Relaxed structures: BaCd2P2

In BaCd2P2, every P atom was replaced by As or Sb. Each began in the structure of BaCd2P2, and the atoms and the lattice relaxed within its symmetry.

BaCd2As2 (P-3m1), relaxed in PBE (Quantum ESPRESSO):
{"group": "P-3m1", "cell": {"a": 4.582, "c": 7.744}, "sites": [["As", "2d", "1/3", "2/3", 0.7382], ["Ba", "1a", 0, 0, 0], ["Cd", "2d", "1/3", "2/3", 0.3699]]}

BaCd2Sb2 (P-3m1), relaxed in PBE (Quantum ESPRESSO):
{"group": "P-3m1", "cell": {"a": 4.862, "c": 8.136}, "sites": [["Ba", "1a", 0, 0, 0], ["Cd", "2d", "1/3", "2/3", 0.3671], ["Sb", "2d", "1/3", "2/3", 0.7377]]}

BaCd2As2 (P-3m1), held on the lattice of BaCd2P2, relaxed in PBE (Quantum ESPRESSO):
{"group": "P-3m1", "cell": {"a": 4.446, "c": 7.596}, "sites": [["As", "2d", "1/3", "2/3", 0.7415], ["Ba", "1a", 0, 0, 0], ["Cd", "2d", "1/3", "2/3", 0.3709]]}
